Relaxed structures: SmFe2Pb2

In SmFe2Pb2, every Sm atom was replaced by La, Er or Lu. Each began in the structure of SmFe2Pb2, and the atoms and the lattice relaxed within its symmetry.

LaFe2Pb2 (I4/mmm), spin-polarized, unstable to distortion according to a learned potential, relaxed in PBEsol (VASP):
{"group": "I4/mmm", "cell": {"a": 4.315, "c": 12.006}, "sites": [["Fe", "4d", 0, 0.5, 0.25], ["La", "2a", 0, 0, 0], ["Pb", "4e", 0, 0, 0.3757]]}
